Relaxed structures: Mg4Pd5Cu

Films of Mg4Pd5Cu were cut with (110) or (101) faces. Each has the bulk's composition, and bare surfaces. Indices refer to the conventional cell of the ordered crystal (P4/mmm). On the cubic axes of the simpler crystal in which Mg and Cu aren't told apart, (110) is of the type {110} and (101) is of the type {510}. The in-plane lattice was held at the bulk's, and all atoms relaxed.

Mg4Pd5Cu (P4/mmm), relaxed in PBEsol:
{"group": "P4/mmm", "cell": {"a": 3.158, "c": 14.967}, "sites": [["Cu", "1b", 0, 0, 0.5], ["Mg", "2g", 0, 0, 0.103], ["Mg", "2g", 0, 0, 0.3099], ["Pd", "1c", 0.5, 0.5, 0], ["Pd", "2h", 0.5, 0.5, 0.2052], ["Pd", "2h", 0.5, 0.5, 0.4085]]}

The (110) surface of Mg4Pd5Cu (P4/mmm), 8.9 Å film, relaxed in r2SCAN:
40
Lattice="15.0436 0 0 0 4.4841 0 0 0 19.655" pbc="T T F"
Mg 1.552 2.242 6.313
Mg 4.687 2.242 6.304
Mg 10.356 2.242 6.304
Mg 13.492 2.242 6.313
Cu 7.522 2.242 6.478
Pd 0 0 6.634
Pd 3.087 0 6.633
Pd 11.956 0 6.633
Pd 6.138 0 6.675
Pd 8.905 0 6.675
Pd 0 2.242 8.615
Pd 3.075 2.242 8.609
Pd 6.108 2.242 8.636
Pd 8.936 2.242 8.636
Pd 11.969 2.242 8.609
Mg 1.544 0 8.778
Mg 4.633 0 8.781
Mg 10.411 0 8.781
Mg 13.499 0 8.778
Cu 7.522 0 8.85
Cu 7.522 2.242 10.805
Mg 1.544 2.242 10.877
Mg 4.633 2.242 10.874
Mg 10.411 2.242 10.874
Mg 13.499 2.242 10.877
Pd 0 0 11.04
Pd 3.075 0 11.046
Pd 6.108 0 11.019
Pd 8.936 0 11.019
Pd 11.969 0 11.046
Pd 0 2.242 13.021
Pd 3.087 2.242 13.022
Pd 6.138 2.242 12.98
Pd 8.905 2.242 12.98
Pd 11.956 2.242 13.022
Cu 7.522 0 13.177
Mg 1.552 0 13.342
Mg 13.492 0 13.342
Mg 4.687 0 13.351
Mg 10.356 0 13.351

The (110) surface of Mg4Pd5Cu (P4/mmm), 8.9 Å film, relaxed in PBEsol:
40
Lattice="14.9626 0 0 0 4.4673 0 0 0 19.655" pbc="T T F"
Mg 1.545 2.234 6.302
Mg 4.67 2.234 6.283
Mg 10.293 2.234 6.283
Mg 13.417 2.234 6.302
Cu 7.481 2.234 6.462
Pd 0 0 6.654
Pd 3.077 0 6.653
Pd 6.112 0 6.703
Pd 8.85 0 6.703
Pd 11.885 0 6.653
Pd 0 2.234 8.6
Pd 3.065 2.234 8.588
Pd 6.081 2.234 8.611
Pd 8.882 2.234 8.611
Pd 11.898 2.234 8.588
Mg 1.539 0 8.795
Mg 4.613 0 8.804
Mg 10.35 0 8.804
Mg 13.423 0 8.795
Cu 7.481 0 8.884
Cu 7.481 2.234 10.771
Mg 1.539 2.234 10.86
Mg 4.613 2.234 10.851
Mg 10.35 2.234 10.851
Mg 13.423 2.234 10.86
Pd 6.081 0 11.044
Pd 8.882 0 11.044
Pd 0 0 11.055
Pd 3.065 0 11.067
Pd 11.898 0 11.067
Pd 0 2.234 13.001
Pd 3.077 2.234 13.002
Pd 6.112 2.234 12.952
Pd 8.85 2.234 12.952
Pd 11.885 2.234 13.002
Cu 7.481 0 13.193
Mg 1.545 0 13.353
Mg 4.67 0 13.372
Mg 10.293 0 13.372
Mg 13.417 0 13.353

The (101) surface of Mg4Pd5Cu (P4/mmm), 12.3 Å film, relaxed in r2SCAN:
40
Lattice="15.374 0 0 0 3.1707 0 0 0 24.7267" pbc="T T F"
Mg 1.371 0 6.528
Pd 9.085 1.585 6.749
Mg 4.664 0 7.211
Pd 12.092 1.585 7.177
Pd 15.006 1.585 7.696
Cu 7.392 0 7.819
Pd 2.733 1.585 8.182
Mg 10.298 0 8.358
Mg 13.22 0 8.923
Pd 5.737 1.585 9.014
Mg 0.864 0 9.504
Pd 8.471 1.585 9.612
Mg 3.906 0 10.172
Pd 11.435 1.585 10.269
Cu 6.776 0 10.845
Pd 14.409 1.585 10.801
Pd 2.055 1.585 11.357
Mg 9.573 0 11.473
Pd 5.062 1.585 12.035
Mg 12.604 0 12.098
Mg 0.246 0 12.629
Pd 7.787 1.585 12.691
Mg 3.277 0 13.254
Pd 10.795 1.585 13.369
Cu 6.074 0 13.882
Pd 13.815 1.585 13.926
Pd 1.415 1.585 14.458
Mg 8.943 0 14.555
Pd 4.378 1.585 15.115
Mg 11.986 0 15.223
Pd 7.113 1.585 15.712
Mg 15.004 0 15.804
Mg 2.552 0 16.369
Pd 10.117 1.585 16.544
Cu 5.458 0 16.908
Pd 13.218 1.585 17.03
Mg 8.185 0 17.516
Pd 0.757 1.585 17.55
Pd 3.765 1.585 17.978
Mg 11.479 0 18.199

The (101) surface of Mg4Pd5Cu (P4/mmm), 12.3 Å film, relaxed in PBEsol:
40
Lattice="15.2922 0 0 0 3.1588 0 0 0 24.7267" pbc="T T F"
Mg 1.367 0 6.532
Pd 9.043 1.579 6.775
Mg 4.66 0 7.215
Pd 12.029 1.579 7.189
Pd 14.922 1.579 7.704
Cu 7.357 0 7.837
Pd 2.726 1.579 8.2
Mg 10.25 0 8.378
Mg 13.152 0 8.932
Pd 5.714 1.579 9.037
Mg 0.863 0 9.506
Pd 8.423 1.579 9.621
Mg 3.887 0 10.178
Pd 11.375 1.579 10.282
Pd 14.336 1.579 10.803
Cu 6.745 0 10.853
Pd 2.043 1.579 11.359
Mg 9.52 0 11.479
Pd 5.042 1.579 12.034
Mg 12.539 0 12.1
Mg 0.242 0 12.626
Pd 7.739 1.579 12.693
Mg 3.262 0 13.248
Pd 10.739 1.579 13.367
Cu 6.037 0 13.873
Pd 13.738 1.579 13.923
Pd 1.406 1.579 14.445
Mg 8.894 0 14.549
Pd 4.358 1.579 15.106
Mg 11.919 0 15.221
Pd 7.068 1.579 15.69
Mg 14.922 0 15.795
Mg 2.531 0 16.349
Pd 10.055 1.579 16.526
Cu 5.424 0 16.889
Pd 13.152 1.579 17.023
Mg 8.122 0 17.512
Pd 0.752 1.579 17.537
Pd 3.739 1.579 17.952
Mg 11.414 0 18.195
